Computed properties of Co5InAl4 (P4/mmm)

The starting structure is a calculated one from the Alexandria database (agm006122109).

The geometry is from r2SCAN (our DFT code, 500 eV cutoff) under symmetry constraints. Single-point runs followed with the hybrid HSE06 (our DFT code). Values from PBEsol (our DFT code) and the machine-learned potential PET-OMat-S follow a separate relaxation.

Computing times, on virtual CPUs of a shared AMD EPYC server
Method | k-points | One run
r2SCAN (our DFT code) | 11×11×2 | 48 s on 1 CPU
r2SCAN (VASP) | 11×11×2 | not given
PBEsol (our DFT code) | 11×11×2 | 24 s on 1 CPU
HSE06 (our DFT code) | 10×10×2 | 42 s on 4 CPUs
HISS (our DFT code) | 10×10×2 | 51 s on 4 CPUs
PET-OMat-S | n/a | under 1 s on 1 CPU
PBEsol+DMFT (w2dynamics) | 12×12×2 | not given
One run is the wall time to compute the 10-atom cell from scratch, at fixed geometry with those k-points, plus any analysis of its bands, orbitals and charges, which differs between methods. DMFT's k-points and times are for primitive cells, which can have fewer atoms, and one run covers its bands and all the iterations of its loop.

The properties listed below are for a state with no moment on Co. HSE06 tends to make a metal's bands too wide and its moments too large, so a GGA is often nearer to measurement. The density of states is a broadened average over interpolated bands, and can be 20% or more from the value at the Fermi level itself.

The crystal is tetragonal (P4/mmm). Its primitive cell in POSCAR format:
Co5InAl4
1.0
2.8426 0 0
0 2.8426 0
0 0 14.7996
Al Co In
4 5 1
Direct
0.5 0.5 0.0954
0.5 0.5 0.9046
0.5 0.5 0.2865
0.5 0.5 0.7135
0 0 0
0 0 0.1894
0 0 0.8106
0 0 0.3783
0 0 0.6217
0.5 0.5 0.5

Property | r2SCAN | HSE06 | PBEsol | PET-OMat-S
Formation energy (eV/atom) | −0.369 | n/a | −0.460 | −0.441
Volume per atom (Å³) | 11.96 | n/a | 11.91 | 12.33
Bulk modulus (GPa) | n/a | n/a | 183 | 163
Density of states at E_F (states/eV per atom) | 0.40 | 0.24 | 0.44 | n/a
Shear modulus (GPa) | n/a | n/a | 111 | 91
Debye temperature from elasticity (K) | n/a | n/a | 568 | 518
Highest phonon at Γ (cm⁻¹) | n/a | n/a | 416 | 393

It has no band gap in r2SCAN, and the states at the Fermi level are mainly Co d. It has none in HSE06 or HISS either. Dynamical mean-field theory (PBEsol+DMFT in w2dynamics; U = 7.3 eV and J = 0.88 eV on Co d) describes the paramagnet at 600 K. Such results depend on U and J. The paramagnet is a Fermi liquid. It has a mass enhancement of 1.5 and no large unscreened d moment.

At 0 K, PBEsol finds no imaginary vibration at the zone centre.